Relaxed structures: Al6As5Sb

Hydrostatic pressure was applied to Al6As5Sb. The atoms and the lattice relaxed at each pressure.

Al6As5Sb (C222), relaxed in PBEsol (VASP):
{"group": "C222", "cell": {"a": 5.765, "b": 17.263, "c": 5.764}, "sites": [["Al", "4k", 0.25, 0.25, 0.2438], ["Al", "8l", 0.2397, 0.0877, 0.7375], ["As", "2d", 0, 0, 0.5], ["As", "4g", 0, 0.1677, 0], ["As", "4h", 0, 0.3298, 0.5], ["Sb", "2b", 0, 0.5, 0]]}

Al6As5Sb (C222), at 1 GPa, relaxed in r2SCAN (VASP):
{"group": "C222", "cell": {"a": 5.738, "b": 17.187, "c": 5.737}, "sites": [["Al", "4k", 0.25, 0.25, 0.2441], ["Al", "8l", 0.2395, 0.0877, 0.7375], ["As", "2d", 0, 0, 0.5], ["As", "4g", 0, 0.1678, 0], ["As", "4h", 0, 0.3299, 0.5], ["Sb", "2b", 0, 0.5, 0]]}

Al6As5Sb (C222), at 1 GPa, relaxed in PBEsol (VASP):
{"group": "C222", "cell": {"a": 5.738, "b": 17.181, "c": 5.737}, "sites": [["Al", "4k", 0.25, 0.25, 0.2436], ["Al", "8l", 0.2397, 0.0877, 0.7373], ["As", "2d", 0, 0, 0.5], ["As", "4g", 0, 0.1676, 0], ["As", "4h", 0, 0.3298, 0.5], ["Sb", "2b", 0, 0.5, 0]]}

Al6As5Sb (C222), at 2 GPa, relaxed in r2SCAN (VASP):
{"group": "C222", "cell": {"a": 5.713, "b": 17.113, "c": 5.713}, "sites": [["Al", "4k", 0.25, 0.25, 0.244], ["Al", "8l", 0.2395, 0.0878, 0.7374], ["As", "2d", 0, 0, 0.5], ["As", "4g", 0, 0.1678, 0], ["As", "4h", 0, 0.3299, 0.5], ["Sb", "2b", 0, 0.5, 0]]}

Al6As5Sb (C222), at 2 GPa, relaxed in PBEsol (VASP):
{"group": "C222", "cell": {"a": 5.713, "b": 17.103, "c": 5.712}, "sites": [["Al", "4k", 0.25, 0.25, 0.2434], ["Al", "8l", 0.2397, 0.0878, 0.737], ["As", "2d", 0, 0, 0.5], ["As", "4g", 0, 0.1676, 0], ["As", "4h", 0, 0.3297, 0.5], ["Sb", "2b", 0, 0.5, 0]]}

Al6As5Sb (C222), at 3 GPa, relaxed in r2SCAN (VASP):
{"group": "C222", "cell": {"a": 5.691, "b": 17.043, "c": 5.69}, "sites": [["Al", "4k", 0.25, 0.25, 0.2439], ["Al", "8l", 0.2394, 0.0878, 0.7372], ["As", "2d", 0, 0, 0.5], ["As", "4g", 0, 0.1678, 0], ["As", "4h", 0, 0.3298, 0.5], ["Sb", "2b", 0, 0.5, 0]]}

Al6As5Sb (C222), at 3 GPa, relaxed in PBEsol (VASP):
{"group": "C222", "cell": {"a": 5.689, "b": 17.03, "c": 5.688}, "sites": [["Al", "4k", 0.25, 0.25, 0.2432], ["Al", "8l", 0.2397, 0.0878, 0.7368], ["As", "2d", 0, 0, 0.5], ["As", "4g", 0, 0.1675, 0], ["As", "4h", 0, 0.3296, 0.5], ["Sb", "2b", 0, 0.5, 0]]}
